Relaxed structures: Al2B3N3P2

Hydrostatic pressure was applied to Al2B3N3P2. The atoms and the lattice relaxed at each pressure.

Al2B3N3P2 (Cm), at 5 GPa, relaxed in r2SCAN:
{"group": "Cm", "cell": {"a": 9.693, "b": 3.042, "c": 7.486, "beta": 116.63}, "sites": [["Al", "2a", 0.1672, 0, 0.7497], ["Al", "2a", 0.384, 0, 0.5578], ["B", "2a", 0.0107, 0, 0.0665], ["B", "2a", 0.1004, 0.5, 0.3912], ["B", "2a", 0.3259, 0.5, 0.2331], ["N", "2a", 0.0055, 0, 0.2712], ["N", "2a", 0.0863, 0.5, 0.5863], ["N", "2a", 0.2765, 0.5, 0.424], ["P", "2a", 0.2135, 0, 0.0802], ["P", "2a", 0.43, 0, 0.89]]}

Al2B3N3P2 (Cm), at 5 GPa, relaxed in PBE:
{"group": "Cm", "cell": {"a": 9.693, "b": 3.048, "c": 7.519, "beta": 116.32}, "sites": [["Al", "2a", 0.1665, 0, 0.7503], ["Al", "2a", 0.3837, 0, 0.5584], ["B", "2a", 0.0107, 0, 0.0673], ["B", "2a", 0.1, 0.5, 0.39], ["B", "2a", 0.3261, 0.5, 0.234], ["N", "2a", 0.0053, 0, 0.2711], ["N", "2a", 0.0865, 0.5, 0.5851], ["N", "2a", 0.2757, 0.5, 0.4218], ["P", "2a", 0.2141, 0, 0.0807], ["P", "2a", 0.4313, 0, 0.8912]]}

Al2B3N3P2 (Cm), at 10 GPa, relaxed in r2SCAN:
{"group": "Cm", "cell": {"a": 9.611, "b": 3.016, "c": 7.438, "beta": 116.53}, "sites": [["Al", "2a", 0.1667, 0, 0.7497], ["Al", "2a", 0.3837, 0, 0.5582], ["B", "2a", 0.0109, 0, 0.0667], ["B", "2a", 0.1, 0.5, 0.3904], ["B", "2a", 0.3262, 0.5, 0.2337], ["N", "2a", 0.0058, 0, 0.2718], ["N", "2a", 0.0862, 0.5, 0.5862], ["N", "2a", 0.2762, 0.5, 0.4233], ["P", "2a", 0.2139, 0, 0.0799], ["P", "2a", 0.4304, 0, 0.8901]]}

Al2B3N3P2 (Cm), at 10 GPa, relaxed in PBE:
{"group": "Cm", "cell": {"a": 9.607, "b": 3.02, "c": 7.469, "beta": 116.2}, "sites": [["Al", "2a", 0.1659, 0, 0.7503], ["Al", "2a", 0.3833, 0, 0.559], ["B", "2a", 0.0109, 0, 0.0675], ["B", "2a", 0.0996, 0.5, 0.3891], ["B", "2a", 0.3265, 0.5, 0.2347], ["N", "2a", 0.0057, 0, 0.2717], ["N", "2a", 0.0864, 0.5, 0.585], ["N", "2a", 0.2754, 0.5, 0.4212], ["P", "2a", 0.2146, 0, 0.0803], ["P", "2a", 0.4317, 0, 0.8912]]}

Al2B3N3P2 (Cm), at 15 GPa, relaxed in r2SCAN:
{"group": "Cm", "cell": {"a": 9.536, "b": 2.992, "c": 7.395, "beta": 116.43}, "sites": [["Al", "2a", 0.1662, 0, 0.7497], ["Al", "2a", 0.3834, 0, 0.5587], ["B", "2a", 0.0109, 0, 0.067], ["B", "2a", 0.0996, 0.5, 0.3896], ["B", "2a", 0.3265, 0.5, 0.2343], ["N", "2a", 0.0062, 0, 0.2723], ["N", "2a", 0.0861, 0.5, 0.5861], ["N", "2a", 0.276, 0.5, 0.4226], ["P", "2a", 0.2143, 0, 0.0797], ["P", "2a", 0.4308, 0, 0.8902]]}

Al2B3N3P2 (Cm), at 15 GPa, relaxed in PBE:
{"group": "Cm", "cell": {"a": 9.527, "b": 2.995, "c": 7.425, "beta": 116.09}, "sites": [["Al", "2a", 0.1171, 0.5, 0.4405], ["Al", "2a", 0.3346, 0.5, 0.2497], ["B", "2a", 0.1732, 0, 0.7648], ["B", "2a", 0.4009, 0, 0.6117], ["B", "2a", 0.489, 0.5, 0.9323], ["N", "2a", 0.2248, 0, 0.5795], ["N", "2a", 0.4137, 0, 0.4152], ["N", "2a", 0.4939, 0.5, 0.7277], ["P", "2a", 0.0679, 0.5, 0.1087], ["P", "2a", 0.2849, 0.5, 0.92]]}

Al2B3N3P2 (Cm), at 20 GPa, relaxed in r2SCAN:
{"group": "Cm", "cell": {"a": 9.464, "b": 2.969, "c": 7.355, "beta": 116.33}, "sites": [["Al", "2a", 0.1657, 0, 0.7497], ["Al", "2a", 0.3831, 0, 0.5592], ["B", "2a", 0.011, 0, 0.0672], ["B", "2a", 0.0992, 0.5, 0.3888], ["B", "2a", 0.3268, 0.5, 0.2348], ["N", "2a", 0.0065, 0, 0.2727], ["N", "2a", 0.0861, 0.5, 0.5859], ["N", "2a", 0.2758, 0.5, 0.422], ["P", "2a", 0.2147, 0, 0.0794], ["P", "2a", 0.4312, 0, 0.8903]]}

Al2B3N3P2 (Cm), at 20 GPa, relaxed in PBE:
{"group": "Cm", "cell": {"a": 9.451, "b": 2.971, "c": 7.384, "beta": 115.96}, "sites": [["Al", "2a", 0.1648, 0, 0.7503], ["Al", "2a", 0.3825, 0, 0.56], ["B", "2a", 0.0111, 0, 0.068], ["B", "2a", 0.0988, 0.5, 0.3875], ["B", "2a", 0.3272, 0.5, 0.2357], ["N", "2a", 0.0064, 0, 0.2728], ["N", "2a", 0.0862, 0.5, 0.5847], ["N", "2a", 0.275, 0.5, 0.4199], ["P", "2a", 0.2155, 0, 0.0797], ["P", "2a", 0.4325, 0, 0.8914]]}
